Relaxed structures: IrRhIn2

In IrRhIn2, every Rh atom was replaced by Cu, Ag or Au. Each began in the structure of IrRhIn2, and the atoms and the lattice relaxed within its symmetry.

IrRhIn2 (Pmmm), relaxed in PBEsol (our DFT code):
{"group": "Pmmm", "cell": {"a": 3.084, "b": 3.442, "c": 6.173}, "sites": [["In", "2t", 0.5, 0.5, 0.2482], ["Ir", "1c", 0, 0, 0.5], ["Rh", "1a", 0, 0, 0]]}

IrRhIn2 (Pmmm), relaxed in SOGGA (VASP):
{"group": "Pmmm", "cell": {"a": 3.077, "b": 3.425, "c": 6.159}, "sites": [["In", "2t", 0.5, 0.5, 0.2481], ["Ir", "1c", 0, 0, 0.5], ["Rh", "1a", 0, 0, 0]]}

IrRhIn2 (Pmmm), relaxed in r2SCAN+SOC (our DFT code):
{"group": "Pmmm", "cell": {"a": 3.107, "b": 3.435, "c": 6.226}, "sites": [["In", "2t", 0.5, 0.5, 0.2481], ["Ir", "1c", 0, 0, 0.5], ["Rh", "1a", 0, 0, 0]]}

IrCuIn2 (Pmmm), relaxed in PBEsol (our DFT code):
{"group": "Pmmm", "cell": {"a": 3.094, "b": 3.648, "c": 5.851}, "sites": [["Cu", "1a", 0, 0, 0], ["In", "2t", 0.5, 0.5, 0.2483], ["Ir", "1c", 0, 0, 0.5]]}

IrCuIn2 (Pmmm), relaxed in SOGGA (VASP):
{"group": "Pmmm", "cell": {"a": 3.077, "b": 3.632, "c": 5.846}, "sites": [["Cu", "1a", 0, 0, 0], ["In", "2t", 0.5, 0.5, 0.2483], ["Ir", "1c", 0, 0, 0.5]]}

IrAgIn2 (Pmmm), unstable to distortion according to a learned potential, relaxed in PBEsol (our DFT code):
{"group": "Pmmm", "cell": {"a": 3.064, "b": 3.699, "c": 6.305}, "sites": [["Ag", "1a", 0, 0, 0], ["In", "2t", 0.5, 0.5, 0.2648], ["Ir", "1c", 0, 0, 0.5]]}

IrAgIn2 (Pmmm), unstable to distortion according to a learned potential, relaxed in SOGGA (VASP):
{"group": "Pmmm", "cell": {"a": 3.057, "b": 3.697, "c": 6.24}, "sites": [["Ag", "1a", 0, 0, 0], ["In", "2t", 0.5, 0.5, 0.2637], ["Ir", "1c", 0, 0, 0.5]]}

IrAuIn2 (started in Pmmm), unstable to distortion according to a learned potential, relaxed in PBEsol (our DFT code):
{"group": "P4/mmm", "cell": {"a": 3.102, "c": 7.457}, "sites": [["Au", "1a", 0, 0, 0], ["In", "2h", 0.5, 0.5, 0.2671], ["Ir", "1b", 0, 0, 0.5]]}

IrAuIn2 (Pmmm), unstable to distortion according to a learned potential, relaxed in SOGGA (VASP):
{"group": "Pmmm", "cell": {"a": 3.081, "b": 3.095, "c": 7.424}, "sites": [["Au", "1a", 0, 0, 0], ["In", "2t", 0.5, 0.5, 0.2663], ["Ir", "1c", 0, 0, 0.5]]}

IrAuIn2 (Pmmm), unstable to distortion according to a learned potential, relaxed in r2SCAN+SOC (our DFT code):
{"group": "Pmmm", "cell": {"a": 3.104, "b": 3.11, "c": 7.542}, "sites": [["Au", "1a", 0, 0, 0], ["In", "2t", 0.5, 0.5, 0.2677], ["Ir", "1c", 0, 0, 0.5]]}

IrAgIn2 (Pmmm), held on the lattice of IrRhIn2, relaxed in r2SCAN (our DFT code):
{"group": "Pmmm", "cell": {"a": 3.105, "b": 3.44, "c": 6.217}, "sites": [["Ag", "1a", 0, 0, 0], ["In", "2t", 0.5, 0.5, 0.2603], ["Ir", "1c", 0, 0, 0.5]]}

IrAgIn2 (Pmmm), held on the lattice of IrRhIn2, relaxed in PBEsol (our DFT code):
{"group": "Pmmm", "cell": {"a": 3.084, "b": 3.442, "c": 6.173}, "sites": [["Ag", "1a", 0, 0, 0], ["In", "2t", 0.5, 0.5, 0.2593], ["Ir", "1c", 0, 0, 0.5]]}

IrAgIn2 (Pmmm), held on the lattice of IrRhIn2, relaxed in SOGGA (VASP):
{"group": "Pmmm", "cell": {"a": 3.077, "b": 3.425, "c": 6.159}, "sites": [["Ag", "1a", 0, 0, 0], ["In", "2t", 0.5, 0.5, 0.2588], ["Ir", "1c", 0, 0, 0.5]]}
